Computed properties of V3MnSe8 (R-3m)

This crystal was modelled from Cr3MnSe8 (R-3m) by replacing Cr by V.

The geometry is from r2SCAN+rVV10 (VASP, 500 eV cutoff) under symmetry constraints. Single-point runs followed with OFR2 (VASP). Values from rev-vdW-DF2 (VASP) follow a separate relaxation.

Computing times, on virtual CPUs of a shared Intel Xeon server
Method | k-points | One run
r2SCAN+rVV10 (VASP) | 5×5×5 | not given
rev-vdW-DF2 (VASP) | 5×5×5 | not given
OFR2 (VASP) | 5×5×5 | not given
PBEsol+DMFT (w2dynamics) | 6×6×6 | 16 min on 8 CPUs
One run is the wall time to compute the 12-atom cell from scratch, at fixed geometry with those k-points, plus any analysis of its bands, orbitals and charges, which differs between methods. DMFT's k-points and times are for primitive cells, which can have fewer atoms, and one run covers its bands and all the iterations of its loop.

r2SCAN+rVV10 tends to overstate a metal's moments. The formation energy's elemental references include antiferromagnetic fcc Mn. OFR2 is an orbital-free form of r2SCAN, made for metals, which takes the density's Laplacian in place of the kinetic energy density. The density of states is a broadened average over interpolated bands, and can be 20% or more from the value at the Fermi level itself. Bulk V3MnSe8 was computed with parallel spins. At its relaxed geometry under rev-vdW-DF2, one antiparallel start ends about 30 meV per magnetic atom lower, so the moment, gap and stability given are not the ground state's. That test may not hold for r2SCAN+rVV10, which finds much larger moments.

The crystal is trigonal, R-3m (No. 166, hexagonal axes), with a = 6.880 Å, c = 18.702 Å. Its sites are V 9e (0, 1/2, 0); Mn 3a (0, 0, 0); Se 6c (0, 0, 0.2521), 18h (0.1649, 0.3298, 0.0805).

Formation energy (eV/atom): r2SCAN+rVV10 gives −0.796, rev-vdW-DF2 gives −0.621
Spin moment per atom (μB): r2SCAN+rVV10 gives 0.54, rev-vdW-DF2 gives 0.40, OFR2 gives 0.52
Volume per atom (Å³): r2SCAN+rVV10 gives 21.30, rev-vdW-DF2 gives 20.43
Density of states within 0.4 eV of E_F (states/eV per atom): r2SCAN+rVV10 gives 0.42, rev-vdW-DF2 gives 0.70, OFR2 gives 0.48

It has no band gap in r2SCAN+rVV10, and the states at the Fermi level are mainly V d and Se p. Dynamical mean-field theory (PBEsol+DMFT in w2dynamics; U = 6 eV and J = 0.76 eV on Mn d; U = 4.9 eV and J = 0.64 eV on V d; a static U of 3 eV on Se p) describes the paramagnet at 600 K. Such results depend on U and J, and some true Mott insulators stay metals. The paramagnet is a metal whose carriers scatter off the localised d electrons of Mn, so no mass enhancement is given. It has unscreened d moments of up to 3.0 μB.